Relaxed structures: Mo4NbN4

In Mo4NbN4, every Nb atom was replaced by V, Zr or Ta. Each began in the structure of Mo4NbN4, and the atoms and the lattice relaxed within its symmetry.

Mo4NbN4 (I4/m), relaxed in SOGGA11 (VASP):
{"group": "I4/m", "cell": {"a": 6.707, "c": 4.244}, "sites": [["Mo", "8h", 0.0979, 0.7265, 0.5], ["N", "8h", 0.0901, 0.6917, 0], ["Nb", "2a", 0, 0, 0]]}

Mo4VN4 (I4/m), relaxed in PBEsol (our DFT code):
{"group": "I4/m", "cell": {"a": 6.614, "c": 4.185}, "sites": [["Mo", "8h", 0.0988, 0.7306, 0.5], ["N", "8h", 0.083, 0.6982, 0], ["V", "2a", 0, 0, 0]]}

Mo4VN4 (I4/m), relaxed in SOGGA11 (VASP):
{"group": "I4/m", "cell": {"a": 6.623, "c": 4.2}, "sites": [["Mo", "8h", 0.0974, 0.728, 0.5], ["N", "8h", 0.0867, 0.6987, 0], ["V", "2a", 0, 0, 0]]}

Mo4VN4 (I4/m), relaxed in r2SCAN+SOC (our DFT code):
{"group": "I4/m", "cell": {"a": 6.661, "c": 4.209}, "sites": [["Mo", "8h", 0.0975, 0.7335, 0.5], ["N", "8h", 0.0826, 0.6991, 0], ["V", "2a", 0, 0, 0]]}

Mo4ZrN4 (I4/m), unstable to distortion according to a learned potential, relaxed in SOGGA11 (VASP):
{"group": "I4/m", "cell": {"a": 6.793, "c": 4.253}, "sites": [["Mo", "8h", 0.0975, 0.7229, 0.5], ["N", "8h", 0.0948, 0.687, 0], ["Zr", "2a", 0, 0, 0]]}

Mo4ZrN4 (I4/m), unstable to distortion according to a learned potential, relaxed in r2SCAN+SOC (our DFT code):
{"group": "I4/m", "cell": {"a": 6.847, "c": 4.272}, "sites": [["Mo", "8h", 0.0986, 0.7276, 0.5], ["N", "8h", 0.0929, 0.6854, 0], ["Zr", "2a", 0, 0, 0]]}

Mo4TaN4 (I4/m), unstable to distortion according to a learned potential, relaxed in PBEsol (our DFT code):
{"group": "I4/m", "cell": {"a": 6.716, "c": 4.239}, "sites": [["Mo", "8h", 0.0998, 0.7294, 0.5], ["N", "8h", 0.0871, 0.6894, 0], ["Ta", "2a", 0, 0, 0]]}

Mo4TaN4 (I4/m), unstable to distortion according to a learned potential, relaxed in SOGGA11 (VASP):
{"group": "I4/m", "cell": {"a": 6.715, "c": 4.263}, "sites": [["Mo", "8h", 0.0962, 0.7271, 0.5], ["N", "8h", 0.0904, 0.6928, 0], ["Ta", "2a", 0, 0, 0]]}

Mo4TaN4 (I4/m), unstable to distortion according to a learned potential, relaxed in r2SCAN+SOC (our DFT code):
{"group": "I4/m", "cell": {"a": 6.758, "c": 4.271}, "sites": [["Mo", "8h", 0.0977, 0.7321, 0.5], ["N", "8h", 0.0868, 0.6916, 0], ["Ta", "2a", 0, 0, 0]]}
